Monoclinic BaIn4Sb2 from first principles

The starting structure is a calculated one from the Alexandria database (agm005923687).

Structure relaxed by PBEsol in the program GPAW. Also run on that structure: the hybrid HSE06 (VASP). Relaxed separately: the machine-learned potential PET-OMAD-S.

Computing times, on virtual CPUs of a shared AMD EPYC server
Method | k-points | One run
PBEsol (GPAW) | 8×8×5 | 2.9 min on 8 CPUs
r2SCAN (VASP) | 8×8×5 | not given
mBEEF (VASP) | 8×8×5 | not given
HSE06 (VASP) | 6×6×4 | not given
PET-OMAD-S | n/a | under 1 s on 1 CPU
One run is the wall time to compute the 7-atom cell from scratch, at fixed geometry with those k-points, plus any analysis of its bands, orbitals and charges, which differs between methods. HSE06 (VASP) takes its exact exchange from every second k-point along each axis.

HSE06 tends to make a metal's bands too wide and its moments too large, so a GGA is often nearer to measurement. The density of states is a broadened average over interpolated bands, and can be 20% or more from the value at the Fermi level itself. The k-mesh alone can make changes of about 3% in the density of states, so its trend here is hardly resolved.

The crystal is monoclinic (C2/m). Its primitive cell in fractional coordinates:
a, b, c = 6.493, 6.493, 8.895 Å; α, β, γ = 125.72°, 125.72°, 46.1°
In 0.1566 0.1566 0.7003
In 0.8434 0.8434 0.2997
In 0.316 0.316 0.5231
In 0.684 0.684 0.4769
Sb 0.3847 0.3847 0.1587
Sb 0.6153 0.6153 0.8413
Ba 0 0 0

Property | PBEsol | HSE06 | PET-OMAD-S
Formation energy (eV/atom) | −0.287 | n/a | −0.287
Volume per atom (Å³) | 29.84 | n/a | 29.93
Bulk modulus (GPa) | n/a | n/a | 36
Density of states at E_F (states/eV per atom) | 0.31 | 0.23 | n/a

It has no band gap in PBEsol, and the states at the Fermi level are mainly Sb p, In p and In s. It has none in HSE06 either.

At 0 K, PET-OMAD-S finds a vibration that is very soft or unstable.